Relaxed structures: Ni2PCl

Biaxial strain was applied to Ni2PCl in the (110) plane. Positive strain is tensile. The atoms and the rest of the lattice relaxed, so that the only stress is the imposed one.

Ni2PCl (P-4m2), -0.8% biaxial strain in the (110) plane, relaxed in PBE (VASP):
{"group": "C222", "cell": {"a": 4.362, "b": 4.457, "c": 6.536}, "sites": [["Cl", "2c", 0, 0.5, 0.5], ["Ni", "4k", 0.25, 0.25, 0.2289], ["P", "2b", 0, 0.5, 0]]}

Ni2PCl (P-4m2), +0.8% biaxial strain in the (110) plane, relaxed in PBE (VASP):
{"group": "C222", "cell": {"a": 4.336, "b": 4.432, "c": 6.642}, "sites": [["Cl", "2c", 0, 0.5, 0.5], ["Ni", "4k", 0.25, 0.25, 0.7724], ["P", "2b", 0, 0.5, 0]]}

Ni2PCl (P-4m2), +1.6% biaxial strain in the (110) plane, relaxed in PBE (VASP):
{"group": "C222", "cell": {"a": 4.276, "b": 4.467, "c": 6.694}, "sites": [["Cl", "2c", 0, 0.5, 0.5], ["Ni", "4k", 0.25, 0.25, 0.7731], ["P", "2b", 0, 0.5, 0]]}

Ni2PCl (P-4m2), +1.6% biaxial strain in the (110) plane, other dimensions held, relaxed in PBE (VASP):
{"group": "C222", "cell": {"a": 4.397, "b": 4.467, "c": 6.694}, "sites": [["Cl", "2c", 0, 0.5, 0.5], ["Ni", "4k", 0.25, 0.25, 0.7743], ["P", "2b", 0, 0.5, 0]]}
